ScFeSiSe (C2/m)

This crystal was modelled from Sc2SiSe (Cmcm) by making a 2 + 2 superlattice of Sc and Fe (001) planes (on the ordered crystal's own axes).

How was it computed?
VASP relaxed the cell in r2SCAN, with PBE PAW potentials (Si, Sc_sv, Fe, Se), a 450 eV cutoff, Gaussian smearing of 0.1 eV. That geometry also served for the hybrid HSE06 (VASP).

Computing times, on virtual CPUs of a shared AMD EPYC server
Method | k-points | One run
r2SCAN (VASP) | 8×4×8 | not given
HSE06 (VASP) | 5×3×5 | not given
PBEsol+DMFT (w2dynamics) | 10×6×10 | 27 min on 16 CPUs
One run is the wall time to compute the 16-atom cell from scratch, at fixed geometry with those k-points, plus any analysis of its bands, orbitals and charges, which differs between methods. DMFT's k-points and times are for primitive cells, which can have fewer atoms, and one run covers its bands and all the iterations of its loop.

An atom moved by 0.8 Å as the cell relaxed, so its bonds may not be those that it was built with. r2SCAN tends to overstate a metal's moments. The density of states is a broadened average over interpolated bands, and can be 20% or more from the value at the Fermi level itself. The spins were started parallel, and another order may lie lower.

Where are the atoms?
The crystal is monoclinic (C2/m). Its primitive cell in fractional coordinates:
a, b, c = 3.746, 7.23, 10.61 Å; α, β, γ = 95.19°, 79.83°, 90°
Si 0.4589 0.1474 0.0822
Si 0.4648 0.6215 0.0703
Si 0.5411 0.3526 0.9178
Si 0.5352 0.8785 0.9297
Fe 0.0387 0.1004 0.9226
Fe 0.9613 0.3996 0.0774
Fe 0.3482 0.0966 0.3037
Fe 0.6518 0.4034 0.6963
Sc 0.0693 0.6107 0.8614
Sc 0.9307 0.8893 0.1386
Sc 0.3328 0.6161 0.3343
Sc 0.6672 0.8839 0.6657
Se 0.1595 0.1413 0.681
Se 0.198 0.6072 0.604
Se 0.8405 0.3587 0.319
Se 0.802 0.8928 0.396

What is known of its stability?
At 0 K, the machine-learned potential SevenNet-l3i5 finds a vibration that is very soft or unstable.

What does the calculation predict?
Formation energy (eV/atom): r2SCAN gives −0.728
Spin moment per atom (μB): r2SCAN gives 0.58, HSE06 gives 0.65
Volume per atom (Å³): r2SCAN gives 17.60
Density of states within 0.4 eV of E_F (states/eV per atom): r2SCAN gives 0.38

It has no band gap in r2SCAN, and the states at the Fermi level are mainly Fe d and Sc d. PBEsol in the program VASP disagrees on the density of states within 0.4 eV of E_F, giving 0.58 states/eV per atom. BEEF-vdW in the program VASP disagrees on the density of states within 0.4 eV of E_F, giving 0.52 states/eV per atom. Dynamical mean-field theory (PBEsol+DMFT in w2dynamics; U = 6.6 eV and J = 0.82 eV on Fe d; a static U of 3 eV on Se p) describes the paramagnet at 600 K. Such results depend on U and J, and some true Mott insulators stay metals. The paramagnet is a metal whose carriers scatter off the localised d electrons of Fe, so no mass enhancement is given. It has unscreened d moments of up to 2.8 μB.